Computed properties of SnZnO2 (R3m)

This crystal was modelled from MgZnO2 (R3m; itself made from ZnO by substitution) by replacing Mg by Sn.

The geometry is from PBEsol (VASP, 520 eV cutoff) under symmetry constraints. Values from the machine-learned potential MACE-MPA-0 follow a separate relaxation.

Computing times, on virtual CPUs of a shared server
Method | k-points | One run
PBEsol (VASP) | 14×14×14 | 2.5 min on 8 CPUs
MACE-MPA-0 | n/a | under 1 s on 1 CPU
One run is the wall time to compute the 8-atom cell from scratch, at fixed geometry with those k-points, plus any analysis of its bands, orbitals and charges, which differs between methods.

A machine-learned potential finds that this structure, once disturbed, distorts and gains at least 106 meV per atom.

data_SnZnO2
_symmetry_space_group_name_H-M 'R3m'
_symmetry_Int_Tables_number 160
_cell_length_a 3.265
_cell_length_b 3.265
_cell_length_c 37.465
_cell_angle_alpha 90
_cell_angle_beta 90
_cell_angle_gamma 120
loop_
_atom_site_label
_atom_site_fract_x
_atom_site_fract_y
_atom_site_fract_z
O1 0 0 0.6742
O2 0 0 0.4394
O3 0 0 0.2036
O4 0 0 0.939
Sn1 0 0 0.7395
Sn2 0 0 0.504
Zn1 0 0 0.9928
Zn2 0 0 0.2574

Zn has 4 O at 1.96 to 2.02 Å; Sn has 4 O at 2.25 to 2.45 Å.

At 0 K, MACE-MPA-0 finds a vibration that is very soft or unstable.

Band gap (eV): PBEsol gives 0.19
Formation energy (eV/atom): PBEsol gives −1.204, MACE-MPA-0 gives −1.271
Volume per atom (Å³): PBEsol gives 14.41, MACE-MPA-0 gives 15.67